Relaxed structures: ZrNbCo4

In ZrNbCo4, one Zr atom in 4 was replaced by Sc, Ta or W. All runs used one cell of 24 atoms, in which the atoms and the lattice relaxed.

Sc substituting for Zr in ZrNbCo4 (F-43m), 1 in 4, spin-polarized, relaxed in r2SCAN:
{"group": "P-43m", "cell": {"a": 6.849}, "sites": [["Co", "4e", 0.3751, 0.3751, 0.6249], ["Co", "12i", 0.1243, 0.1243, 0.6257], ["Nb", "4e", 0.2487, 0.2487, 0.2487], ["Sc", "1a", 0, 0, 0], ["Zr", "3c", 0, 0.5, 0.5]]}

Sc substituting for Zr in ZrNbCo4 (F-43m), 1 in 4, spin-polarized, relaxed in PBEsol:
{"group": "P-43m", "cell": {"a": 6.717}, "sites": [["Co", "4e", 0.3749, 0.3749, 0.6251], ["Co", "12i", 0.1254, 0.1254, 0.6255], ["Nb", "4e", 0.2471, 0.2471, 0.2471], ["Sc", "1a", 0, 0, 0], ["Zr", "3c", 0, 0.5, 0.5]]}

Ta substituting for Zr in ZrNbCo4 (F-43m), 1 in 4, spin-polarized, relaxed in r2SCAN:
{"group": "P-43m", "cell": {"a": 6.839}, "sites": [["Co", "4e", 0.3751, 0.3751, 0.6249], ["Co", "12i", 0.1242, 0.1242, 0.6258], ["Nb", "4e", 0.2414, 0.2414, 0.2414], ["Ta", "1a", 0, 0, 0], ["Zr", "3c", 0, 0.5, 0.5]]}

Ta substituting for Zr in ZrNbCo4 (F-43m), 1 in 4, spin-polarized, relaxed in PBEsol:
{"group": "P-43m", "cell": {"a": 6.709}, "sites": [["Co", "4e", 0.3752, 0.3752, 0.6248], ["Co", "12i", 0.1236, 0.1236, 0.6287], ["Nb", "4e", 0.2462, 0.2462, 0.2462], ["Ta", "1a", 0, 0, 0], ["Zr", "3c", 0, 0.5, 0.5]]}

W substituting for Zr in ZrNbCo4 (F-43m), 1 in 4, spin-polarized, relaxed in r2SCAN:
{"group": "P-43m", "cell": {"a": 6.83}, "sites": [["Co", "4e", 0.3748, 0.3748, 0.6252], ["Co", "12i", 0.1239, 0.1239, 0.6263], ["Nb", "4e", 0.2364, 0.2364, 0.2364], ["W", "1a", 0, 0, 0], ["Zr", "3c", 0, 0.5, 0.5]]}

W substituting for Zr in ZrNbCo4 (F-43m), 1 in 4, spin-polarized, relaxed in PBEsol:
{"group": "P-43m", "cell": {"a": 6.7}, "sites": [["Co", "4e", 0.3758, 0.3758, 0.6242], ["Co", "12i", 0.1234, 0.1234, 0.6292], ["Nb", "4e", 0.2406, 0.2406, 0.2406], ["W", "1a", 0, 0, 0], ["Zr", "3c", 0, 0.5, 0.5]]}
